Relaxed structures: SrPbP

Hydrostatic pressure was applied to SrPbP. The atoms and the lattice relaxed at each pressure.

SrPbP (P-6m2), at 2 GPa, relaxed in PBE (VASP):
{"group": "P-6m2", "cell": {"a": 4.831, "c": 4.227}, "sites": [["P", "1f", "2/3", "1/3", 0.5], ["Pb", "1d", "1/3", "2/3", 0.5], ["Sr", "1a", 0, 0, 0]]}

SrPbP (P-6m2), at 4 GPa, relaxed in PBE (VASP):
{"group": "P-6m2", "cell": {"a": 4.787, "c": 4.121}, "sites": [["P", "1f", "2/3", "1/3", 0.5], ["Pb", "1d", "1/3", "2/3", 0.5], ["Sr", "1a", 0, 0, 0]]}

SrPbP (P-6m2), at 6 GPa, relaxed in PBE (VASP):
{"group": "P-6m2", "cell": {"a": 4.749, "c": 4.031}, "sites": [["P", "1f", "2/3", "1/3", 0.5], ["Pb", "1d", "1/3", "2/3", 0.5], ["Sr", "1a", 0, 0, 0]]}
